Relaxed structures: BN

Sheets with different numbers of (0001) layers were taken from layered BN, stacked as in the bulk. Each sheet stands free in vacuum, and its atoms and in-plane lattice relaxed.

A sheet of BN (P-6m2), 5 layers, relaxed in rev-vdW-DF2 (Quantum ESPRESSO):
10
Lattice="2.512 0 0 -1.256 2.1755 0 0 0 25.9538" pbc="T T F"
B 0 0 6.419
N 0 1.45 6.418
N 1.256 0.725 9.703
B 0 1.45 9.703
B 0 0 12.977
N 0 1.45 12.977
N 1.256 0.725 16.251
B 0 1.45 16.251
B 0 0 19.535
N 0 1.45 19.536
